Relaxed structures: Ni2GeSi

Biaxial strain was applied to Ni2GeSi in the (001) plane. Positive strain is tensile. Indices refer to the conventional cell of the ordered crystal (Pmc21). The atoms and the rest of the lattice relaxed, so that the only stress is the imposed one.

Ni2GeSi (Pmc21), -2.4% biaxial strain in the (001) plane, relaxed in PBEsol (GPAW):
{"group": "Pmc2_1", "cell": {"a": 3.345, "b": 5.493, "c": 5.34}, "sites": [["Ge", "2b", 0.5, 0.1625, 0.818], ["Ni", "2a", 0, 0.069, 0.507], ["Ni", "2b", 0.5, 0.4377, 0.4897], ["Si", "2a", 0, 0.3385, 0.1853]]}
